Relaxed structures: Co2Ag

Superlattices of Co2Ag and Co2Cu were built with (001) interfaces. Each has n planes of Ag and then n of Cu, and n was varied. Each stands free: its atoms and lattice relaxed, so the two kinds of layer share one in-plane lattice. The two pure crystals are given unstrained, in the same structure.

Co2Ag (I4/mmm), spin-polarized, relaxed in WC (GPAW):
{"group": "I4/mmm", "cell": {"a": 2.672, "c": 10.684}, "sites": [["Ag", "2b", 0, 0, 0.5], ["Co", "4e", 0, 0, 0.1849]]}

Co4CuAg (P4/mmm), 1 + 1 superlattice, spin-polarized, relaxed in WC (GPAW):
{"group": "P4/mmm", "cell": {"a": 2.607, "c": 10.414}, "sites": [["Ag", "1b", 0, 0, 0.5], ["Co", "2g", 0, 0, 0.1639], ["Co", "2h", 0.5, 0.5, 0.3055], ["Cu", "1c", 0.5, 0.5, 0]]}

Co2Cu (I4/mmm), spin-polarized, relaxed in PBEsol (VASP):
{"group": "I4/mmm", "cell": {"a": 2.498, "c": 10.305}, "sites": [["Co", "4e", 0, 0, 0.1737], ["Cu", "2b", 0, 0, 0.5]]}

Co2Cu (I4/mmm), spin-polarized, relaxed in WC (GPAW):
{"group": "I4/mmm", "cell": {"a": 2.509, "c": 10.359}, "sites": [["Co", "4e", 0, 0, 0.1733], ["Cu", "2b", 0, 0, 0.5]]}
